Relaxed structures: MnP

The outermost plane of P on both faces of a (001) film of MnP was replaced by B, As or Te. The film has 12 atoms in its cell. They relaxed, at the in-plane lattice that an earlier step gave it.

A (001) film of MnP, about 9 Å thick, spin-polarized, relaxed in PBE (GPAW):
12
Lattice="5.1998 0 0 0 3.1701 0 0 0 20.9497" pbc="T T F"
P 4.222 2.378 6.456
Mn 2.687 0.793 7.281
Mn 5.186 0.793 7.853
P 1.566 2.378 8.564
P 3.608 0.793 9.454
Mn 5.181 2.378 10.192
Mn 2.581 2.378 10.757
P 1.009 0.793 11.496
P 4.166 2.378 12.386
Mn 2.586 0.793 13.097
Mn 0.087 0.793 13.669
P 1.622 2.378 14.494

A (001) film of MnP, about 9 Å thick, with B for the outermost P, spin-polarized, relaxed in PBE (GPAW):
12
Lattice="5.1998 0 0 0 3.1701 0 0 0 21.0389" pbc="T T F"
B 4.068 2.378 7.189
Mn 2.738 0.793 7.356
Mn 5.197 0.793 7.888
P 1.601 2.378 8.617
P 3.64 0.793 9.531
Mn 0.006 2.378 10.221
Mn 2.606 2.378 10.818
P 1.04 0.793 11.508
P 4.201 2.378 12.422
Mn 2.597 0.793 13.151
Mn 0.138 0.793 13.683
B 1.468 2.378 13.85

A (001) film of MnP, about 9 Å thick, with As for the outermost P, spin-polarized, relaxed in PBE (GPAW):
12
Lattice="5.1998 0 0 0 3.1701 0 0 0 21.0389" pbc="T T F"
As 4.266 2.378 6.281
Mn 2.654 0.793 7.333
Mn 0 0.793 7.911
P 1.549 2.378 8.602
P 3.608 0.793 9.496
Mn 5.173 2.378 10.239
Mn 2.573 2.378 10.8
P 1.008 0.793 11.542
P 4.149 2.378 12.437
Mn 2.6 0.793 13.128
Mn 0.054 0.793 13.705
As 1.666 2.378 14.758

A (001) film of MnP, about 9 Å thick, with Te for the outermost P, spin-polarized, relaxed in PBE (GPAW):
12
Lattice="5.1998 0 0 0 3.1701 0 0 0 21.0389" pbc="T T F"
Te 4.318 2.378 5.94
Mn 2.638 0.793 7.329
Mn 0.006 0.793 7.933
P 1.555 2.378 8.593
P 3.577 0.793 9.493
Mn 5.156 2.378 10.204
Mn 2.556 2.378 10.835
P 0.977 0.793 11.545
P 4.155 2.378 12.446
Mn 2.605 0.793 13.105
Mn 0.039 0.793 13.71
Te 1.718 2.378 15.099
